Relaxed structures: MgCN2

In MgCN2, one Mg atom in 16 was replaced by Cr, Zr or Ta. All runs used one cell of 64 atoms, in which the atoms and the lattice relaxed.

Cr substituting for Mg in MgCN2 (R-3m), 1 in 16, spin-polarized, relaxed in r2SCAN (VASP):
{"group": "R-3m", "cell": {"a": 13.019, "c": 14.137}, "sites": [["C", "3b", 0, 0, 0.5], ["C", "9d", 0, 0.5, 0.5], ["C", "18g", 0, 0.25, 0.5], ["C", "18h", 0.0835, 0.1671, 0.1669], ["Cr", "3a", 0, 0, 0], ["Mg", "9e", 0, 0.5, 0], ["Mg", "18f", 0, 0.2501, 0], ["Mg", "18h", 0.0834, 0.1667, 0.6665], ["N", "6c", 0, 0, 0.4133], ["N", "18h", 0.0001, 0.5, 0.4133], ["N", "18h", 0.0831, 0.1663, 0.2536], ["N", "18h", 0.0838, 0.1677, 0.08], ["N", "36i", 0.0001, 0.2501, 0.4133]]}

Cr substituting for Mg in MgCN2 (R-3m), 1 in 16, spin-polarized, relaxed in PBEsol (VASP):
{"group": "R-3m", "cell": {"a": 13.0, "c": 14.159}, "sites": [["C", "3b", 0, 0, 0.5], ["C", "9d", 0, 0.5, 0.5], ["C", "18g", 0, 0.2503, 0.5], ["C", "18h", 0.0829, 0.1659, 0.1665], ["Cr", "3a", 0, 0, 0], ["Mg", "9e", 0, 0.5, 0], ["Mg", "18f", 0, 0.2494, 0], ["Mg", "18h", 0.0835, 0.1669, 0.6665], ["N", "6c", 0, 0, 0.413], ["N", "18h", 0.0003, 0.5001, 0.5869], ["N", "18h", 0.0823, 0.1646, 0.0794], ["N", "18h", 0.0832, 0.1665, 0.2535], ["N", "36i", 0.0003, 0.2504, 0.5869]]}

Zr substituting for Mg in MgCN2 (R-3m), 1 in 16, spin-polarized, relaxed in r2SCAN (VASP):
{"group": "R-3m", "cell": {"a": 13.049, "c": 14.231}, "sites": [["C", "3b", 0, 0, 0.5], ["C", "9d", 0, 0.5, 0.5], ["C", "18g", 0, 0.2506, 0.5], ["C", "18h", 0.0853, 0.1707, 0.1707], ["Mg", "9e", 0, 0.5, 0], ["Mg", "18f", 0, 0.2519, 0], ["Mg", "18h", 0.0835, 0.167, 0.665], ["N", "6c", 0, 0, 0.4139], ["N", "18h", 0.0003, 0.5001, 0.5863], ["N", "18h", 0.0834, 0.1667, 0.2569], ["N", "18h", 0.0862, 0.1724, 0.0844], ["N", "36i", 0.0004, 0.2507, 0.4138], ["Zr", "3a", 0, 0, 0]]}

Zr substituting for Mg in MgCN2 (R-3m), 1 in 16, spin-polarized, relaxed in PBEsol (VASP):
{"group": "R-3m", "cell": {"a": 13.019, "c": 14.272}, "sites": [["C", "3b", 0, 0, 0.5], ["C", "9d", 0, 0.5, 0.5], ["C", "18g", 0, 0.2512, 0.5], ["C", "18h", 0.0845, 0.1691, 0.1709], ["Mg", "9e", 0, 0.5, 0], ["Mg", "18f", 0, 0.2512, 0], ["Mg", "18h", 0.0837, 0.1673, 0.6649], ["N", "6c", 0, 0, 0.4137], ["N", "18h", 0.0008, 0.5004, 0.5865], ["N", "18h", 0.0834, 0.1669, 0.2572], ["N", "18h", 0.0842, 0.1685, 0.0843], ["N", "36i", 0, 0.251, 0.5863], ["Zr", "3a", 0, 0, 0]]}

Ta substituting for Mg in MgCN2 (R-3m), 1 in 16, spin-polarized, relaxed in r2SCAN (VASP):
{"group": "R-3m", "cell": {"a": 13.041, "c": 14.172}, "sites": [["C", "3b", 0, 0, 0.5], ["C", "9d", 0, 0.5, 0.5], ["C", "18g", 0, 0.2501, 0.5], ["C", "18h", 0.0841, 0.1683, 0.1682], ["Mg", "9e", 0, 0.5, 0], ["Mg", "18f", 0, 0.2512, 0], ["Mg", "18h", 0.0835, 0.1669, 0.6659], ["N", "6c", 0, 0, 0.4135], ["N", "18h", 0.0002, 0.5001, 0.4134], ["N", "18h", 0.083, 0.166, 0.2546], ["N", "18h", 0.0858, 0.1716, 0.0814], ["N", "36i", 0.0008, 0.2504, 0.4135], ["Ta", "3a", 0, 0, 0]]}

Ta substituting for Mg in MgCN2 (R-3m), 1 in 16, spin-polarized, relaxed in PBEsol (VASP):
{"group": "R-3m", "cell": {"a": 13.015, "c": 14.206}, "sites": [["C", "3b", 0, 0, 0.5], ["C", "9d", 0, 0.5, 0.5], ["C", "18g", 0, 0.2505, 0.5], ["C", "18h", 0.0832, 0.1663, 0.1681], ["Mg", "9e", 0, 0.5, 0], ["Mg", "18f", 0, 0.2506, 0], ["Mg", "18h", 0.0836, 0.1673, 0.6657], ["N", "6c", 0, 0, 0.4133], ["N", "18h", 0.0003, 0.5002, 0.5868], ["N", "18h", 0.0829, 0.1659, 0.2547], ["N", "18h", 0.084, 0.168, 0.0809], ["N", "36i", 0.0004, 0.2506, 0.4133], ["Ta", "3a", 0, 0, 0]]}
